Relaxed structures: V6AuSi

One point defect at a time was put into V6AuSi: Si vacancy; V-on-Si antisite. The perfect cell has 32 atoms. Its lattice was held, and the atoms relaxed.

A neutral Si vacancy in V6AuSi (Pm-3), 32-atom cell, spin-polarized, relaxed in r2SCAN:
{"group": "Im-3", "cell": {"a": 9.535}, "sites": [["Au", "8c", 0.25, 0.25, 0.25], ["Si", "6b", 0, 0, 0.5], ["V", "24g", 0, 0.2469, 0.376], ["V", "24g", 0, 0.2635, 0.1189]]}

A neutral Si vacancy in V6AuSi (Pm-3), 32-atom cell, spin-polarized, relaxed in PBEsol:
{"group": "Im-3", "cell": {"a": 9.468}, "sites": [["Au", "8c", 0.25, 0.25, 0.25], ["Si", "6b", 0, 0, 0.5], ["V", "24g", 0, 0.2472, 0.3764], ["V", "24g", 0, 0.2612, 0.1185]]}

A neutral V-on-Si antisite in V6AuSi (Pm-3), 32-atom cell, spin-polarized, relaxed in r2SCAN:
{"group": "Im-3", "cell": {"a": 9.535}, "sites": [["Au", "8c", 0.25, 0.25, 0.25], ["Si", "6b", 0, 0, 0.5], ["V", "2a", 0, 0, 0], ["V", "24g", 0, 0.2493, 0.3784], ["V", "24g", 0, 0.252, 0.1213]]}

A neutral V-on-Si antisite in V6AuSi (Pm-3), 32-atom cell, spin-polarized, relaxed in PBEsol:
{"group": "Im-3", "cell": {"a": 9.468}, "sites": [["Au", "8c", 0.25, 0.25, 0.25], ["Si", "6b", 0, 0, 0.5], ["V", "2a", 0, 0, 0], ["V", "24g", 0, 0.2488, 0.378], ["V", "24g", 0, 0.2536, 0.1192]]}
